Relaxed structures: BaTiO3

In BaTiO3, one Ba atom in 6 (site 2 of 2) was replaced by Na, Sc or Rb. All runs used one cell of 30 atoms, in which the atoms and the lattice relaxed.

Na substituting for Ba (site 2 of 2) in BaTiO3 (C2221), 1 in 6, spin-polarized, relaxed in r2SCAN:
30
Lattice="2.8448 -4.9245 0.0006 2.8916 4.9515 0.016 0.0403 0.0218 14.0524" pbc="T T T"
Ti 5.7 0.007 0.123
O 2.818 -3.313 1.103
O 1.381 -0.827 1.104
O 4.309 -0.796 1.096
Ba 2.82 1.627 1.406
Ti 2.774 -1.683 2.301
O 1.508 -2.413 3.446
O 4.093 -2.396 3.503
O 2.817 -0.184 3.503
Ba 5.696 0.003 3.58
Ti 2.89 -1.617 5.003
Ba 2.906 1.675 5.714
O 2.824 -3.322 5.842
O 1.38 -0.816 5.844
O 4.25 -0.834 5.882
Ti 0.165 0.091 7.111
O 1.465 0.856 8.073
O 4.356 0.822 8.173
O 2.894 3.36 8.173
Na 3.164 -1.489 8.332
Ti 3.113 1.793 9.144
Ba 0.078 0.044 10.516
O 2.755 0.296 10.524
O 1.631 2.245 10.525
O 4.214 2.432 10.5
Ti 2.928 1.689 12.011
Ba 2.882 -1.621 12.793
O 4.369 0.858 12.865
O 2.928 3.357 12.865
O 1.521 0.878 12.953

Na substituting for Ba (site 2 of 2) in BaTiO3 (C2221), 1 in 6, spin-polarized, relaxed in PBEsol:
30
Lattice="2.8302 -4.9004 0.0003 2.8391 4.9057 0.0019 0.0052 0.0021 13.8786" pbc="T T T"
Ti 5.613 -0.007 0.03
O 2.825 -3.285 1.094
O 1.396 -0.811 1.096
O 4.26 -0.806 1.088
Ba 2.796 1.627 1.333
Ti 2.768 -1.649 2.194
O 1.528 -2.385 3.43
O 2.829 -0.159 3.448
O 4.101 -2.368 3.456
Ba 5.65 -0.001 3.495
Ti 2.864 -1.626 4.922
Ba 2.857 1.641 5.627
O 2.832 -3.3 5.768
O 1.385 -0.799 5.764
O 4.269 -0.804 5.777
Ti 0.065 0.016 7.006
O 1.407 0.812 8.043
O 4.27 0.809 8.033
O 2.833 3.291 8.036
Na 2.918 -1.607 8.628
Ti 2.905 1.657 9.015
Ba 0.017 0.007 10.375
O 2.848 0.174 10.387
O 1.575 2.376 10.398
O 4.126 2.379 10.361
Ti 2.805 1.634 11.746
Ba 2.816 -1.634 12.541
O 1.425 0.82 12.734
O 4.279 0.819 12.723
O 2.852 3.288 12.727

Na substituting for Ba (site 2 of 2) in BaTiO3 (C2221), 1 in 6, spin-polarized, relaxed in r2SCAN+D3(BJ)-ATM:
30
Lattice="2.8373 -4.9135 -0.0001 2.8764 4.9362 0.0133 0.0321 0.019 14.007" pbc="T T T"
Ti 5.688 0.009 0.114
O 2.813 -3.304 1.101
O 1.383 -0.825 1.101
O 4.292 -0.798 1.097
Ba 2.818 1.628 1.398
Ti 2.78 -1.669 2.286
O 1.514 -2.401 3.441
O 4.093 -2.388 3.494
O 2.816 -0.174 3.493
Ba 5.681 0.004 3.561
Ti 2.884 -1.612 4.983
Ba 2.893 1.67 5.686
O 2.82 -3.311 5.829
O 1.38 -0.814 5.828
O 4.246 -0.826 5.864
Ti 0.152 0.087 7.082
O 1.458 0.845 8.054
O 4.331 0.814 8.144
O 2.873 3.343 8.143
Na 3.111 -1.49 8.303
Ti 3.073 1.773 9.104
Ba 0.057 0.033 10.479
O 2.73 0.274 10.488
O 1.602 2.232 10.488
O 4.178 2.411 10.473
Ti 2.908 1.68 11.963
Ba 2.865 -1.621 12.743
O 4.338 0.844 12.827
O 2.9 3.336 12.826
O 1.494 0.864 12.907

Sc substituting for Ba (site 2 of 2) in BaTiO3 (C2221), 1 in 6, relaxed in r2SCAN:
30
Lattice="2.867 -4.8612 0.0782 2.914 4.8872 0.0636 0.3449 -0.024 14.1113" pbc="T T T"
Ti 2.895 4.813 0.161
O 2.87 -3.286 1.178
O 1.426 -0.825 1.151
O 4.359 -0.823 1.155
Ba 2.847 1.576 1.518
Ti 2.759 -1.709 2.367
O 4.085 -2.422 3.605
O 2.853 -0.186 3.602
O 4.391 2.496 3.571
Ba 5.737 -0.02 3.706
Ti 2.92 -1.586 5.065
Ba 2.895 1.647 5.793
O 2.716 -3.304 5.91
O 4.345 -0.907 5.923
O 1.424 -0.73 5.978
Ti 2.963 -4.734 7.145
O 4.088 0.409 8.14
O 1.079 1.194 8.221
O 2.915 3.261 8.265
Sc 3.821 -1.567 9.147
Ti 3.49 1.738 9.289
O 2.027 -2.368 10.02
Ba 0.57 0.035 10.636
O 3.421 0.166 10.587
O 2.098 2.429 10.596
Ti 3.291 1.55 12.113
O 3.421 3.234 12.933
Ba 3.293 -1.665 13.028
O 1.914 0.802 12.983
O 4.803 0.822 12.956

Sc substituting for Ba (site 2 of 2) in BaTiO3 (C2221), 1 in 6, relaxed in PBEsol:
30
Lattice="2.8473 -4.8374 0.0761 2.8737 4.8514 0.0585 0.3269 -0.029 13.9959" pbc="T T T"
Ti 2.867 4.789 0.139
O 1.421 -0.814 1.144
O 4.307 -0.827 1.149
O 2.849 -3.263 1.166
Ba 2.834 1.577 1.503
Ti 2.767 -1.679 2.33
O 1.482 -2.361 3.498
O 4.083 -2.411 3.575
O 2.849 -0.159 3.572
Ba 5.697 -0.015 3.664
Ti 2.905 -1.576 5.004
Ba 2.869 1.637 5.724
O 2.708 -3.281 5.869
O 4.337 -0.894 5.865
O 1.423 -0.726 5.937
Ti 5.807 0.124 7.137
O 4.017 0.37 8.064
O 1.07 1.176 8.178
O 2.861 3.229 8.195
Sc 3.736 -1.584 9.073
Ti 3.384 1.688 9.195
O 1.96 -2.403 9.961
Ba 0.525 0.014 10.545
O 3.32 0.118 10.492
O 2.022 2.406 10.52
Ti 3.235 1.53 11.992
O 4.739 0.796 12.84
O 3.367 3.204 12.828
Ba 3.249 -1.663 12.918
O 1.866 0.786 12.881

Sc substituting for Ba (site 2 of 2) in BaTiO3 (C2221), 1 in 6, relaxed in r2SCAN+D3(BJ)-ATM:
30
Lattice="2.8586 -4.8562 0.0748 2.8929 4.8748 0.0596 0.3264 -0.0252 14.056" pbc="T T T"
Ti 2.878 4.806 0.15
O 1.423 -0.821 1.147
O 2.86 -3.28 1.17
O 4.334 -0.826 1.15
Ba 2.841 1.578 1.502
Ti 2.764 -1.698 2.348
O 1.484 -2.38 3.501
O 4.086 -2.416 3.589
O 2.849 -0.177 3.588
Ba 5.718 -0.019 3.682
Ti 2.914 -1.583 5.04
Ba 2.881 1.643 5.761
O 2.718 -3.295 5.893
O 4.34 -0.901 5.897
O 1.426 -0.731 5.965
Ti 2.949 -4.738 7.114
O 4.052 0.394 8.102
O 1.082 1.182 8.201
O 2.881 3.253 8.23
Sc 3.765 -1.577 9.102
Ti 3.423 1.715 9.238
O 1.983 -2.389 9.988
O 3.358 0.144 10.537
Ba 0.533 0.024 10.59
O 2.048 2.423 10.557
Ti 3.249 1.543 12.053
O 1.878 0.796 12.931
O 4.756 0.811 12.898
O 3.379 3.221 12.883
Ba 3.26 -1.665 12.96

Rb substituting for Ba (site 2 of 2) in BaTiO3 (C2221), 1 in 6, spin-polarized, relaxed in r2SCAN:
30
Lattice="2.9227 -4.9865 -0.0017 2.857 4.9485 0.0002 -0.0039 0.0027 14.074" pbc="T T T"
Ti 5.609 0.06 0.009
O 2.937 -3.357 1.148
O 4.376 -0.866 1.148
O 1.486 -0.858 1.161
Ba 2.818 1.672 1.376
Ti 2.807 -1.621 2.194
O 1.66 -2.438 3.503
O 2.942 -0.218 3.504
Ba 0.027 -0.015 3.506
O 4.241 -2.449 3.582
Ti 3.072 -1.772 4.888
Ba 2.992 1.573 5.634
O 2.955 -3.384 5.865
O 4.408 -0.868 5.865
O 1.429 -0.824 5.883
Ti 0.143 -0.081 6.982
O 4.262 0.838 8.114
O 1.412 0.798 8.188
O 2.872 3.327 8.189
Rb 2.94 -1.697 8.352
Ti 2.913 1.618 9.017
Ba 5.717 -0.001 10.479
O 3.013 0.286 10.578
O 4.116 2.195 10.578
O 1.515 2.425 10.666
Ti 2.638 1.776 11.931
Ba 2.782 -1.606 12.804
O 1.391 0.811 12.94
O 2.85 3.337 12.94
O 4.316 0.807 13.026

Rb substituting for Ba (site 2 of 2) in BaTiO3 (C2221), 1 in 6, spin-polarized, relaxed in r2SCAN+D3(BJ)-ATM:
30
Lattice="2.9012 -4.9675 0.0003 2.8511 4.9385 -0.0002 0 -0.0007 14.027" pbc="T T T"
Ti 5.593 0.063 0.017
O 2.914 -3.339 1.143
O 4.348 -0.853 1.143
O 1.465 -0.846 1.149
Ba 2.807 1.671 1.376
Ti 2.789 -1.61 2.193
O 1.628 -2.422 3.491
O 2.911 -0.2 3.492
Ba 0.017 -0.01 3.499
O 4.202 -2.426 3.564
Ti 3.027 -1.747 4.885
Ba 2.959 1.584 5.62
O 2.93 -3.364 5.85
O 4.378 -0.855 5.85
O 1.418 -0.819 5.857
Ti 0.123 -0.07 6.97
O 4.264 0.83 8.085
O 1.415 0.793 8.16
O 2.872 3.314 8.16
Rb 2.925 -1.689 8.331
Ti 2.905 1.615 8.995
Ba 5.715 -0.008 10.453
O 3.023 0.267 10.542
O 4.129 2.186 10.542
O 1.542 2.401 10.609
Ti 2.658 1.757 11.898
Ba 2.787 -1.61 12.759
O 1.394 0.806 12.892
O 2.848 3.327 12.893
O 4.299 0.809 12.976
